Relaxed structures: WMoGe2Si2

In WMoGe2Si2, a fraction x of the W atoms was replaced by Ta. Every composition used one cell of 12 atoms with 2 of these sites, and the atoms and the lattice relaxed.

TaWMo2Ge4Si4 (Imm2), relaxed in PBEsol:
{"group": "Imm2", "cell": {"a": 4.617, "b": 9.23, "c": 8.072}, "sites": [["Ge", "2a", 0, 0, 0.8362], ["Ge", "2b", 0, 0.5, 0.8354], ["Ge", "4d", 0, 0.2513, 0.6643], ["Mo", "4d", 0, 0.2495, 0.0036], ["Si", "2a", 0, 0, 0.1631], ["Si", "2b", 0, 0.5, 0.1649], ["Si", "4d", 0, 0.2516, 0.3355], ["Ta", "2a", 0, 0, 0.4971], ["W", "2b", 0, 0.5, 0.4963]]}

TaWMo2Ge4Si4 (Imm2), relaxed in HSE06:
{"group": "Imm2", "cell": {"a": 4.623, "b": 9.244, "c": 8.064}, "sites": [["Ge", "2a", 0, 0, 0.1634], ["Ge", "2b", 0, 0.5, 0.1643], ["Ge", "4d", 0, 0.2515, 0.3359], ["Mo", "4d", 0, 0.2494, 0.9964], ["Si", "2a", 0, 0, 0.8376], ["Si", "2b", 0, 0.5, 0.8357], ["Si", "4d", 0, 0.252, 0.6639], ["Ta", "2a", 0, 0, 0.5029], ["W", "2b", 0, 0.5, 0.5037]]}

TaMoGe2Si2 (Amm2), relaxed in r2SCAN:
{"group": "Amm2", "cell": {"a": 4.659, "b": 4.671, "c": 8.135}, "sites": [["Ge", "2a", 0, 0, 0.664], ["Ge", "2b", 0.5, 0, 0.8356], ["Mo", "2a", 0, 0, 0.0033], ["Si", "2a", 0, 0, 0.3353], ["Si", "2b", 0.5, 0, 0.1645], ["Ta", "2b", 0.5, 0, 0.4974]]}

TaMoGe2Si2 (Amm2), relaxed in PBEsol:
{"group": "Amm2", "cell": {"a": 4.636, "b": 4.647, "c": 8.131}, "sites": [["Ge", "2a", 0, 0, 0.6643], ["Ge", "2b", 0.5, 0, 0.8354], ["Mo", "2a", 0, 0, 0.0032], ["Si", "2a", 0, 0, 0.3351], ["Si", "2b", 0.5, 0, 0.1646], ["Ta", "2b", 0.5, 0, 0.4974]]}

TaMoGe2Si2 (Amm2), relaxed in HSE06:
{"group": "Amm2", "cell": {"a": 4.645, "b": 4.657, "c": 8.125}, "sites": [["Ge", "2a", 0, 0, 0.6643], ["Ge", "2b", 0.5, 0, 0.8356], ["Mo", "2a", 0, 0, 0.0033], ["Si", "2a", 0, 0, 0.3354], ["Si", "2b", 0.5, 0, 0.1641], ["Ta", "2b", 0.5, 0, 0.4973]]}
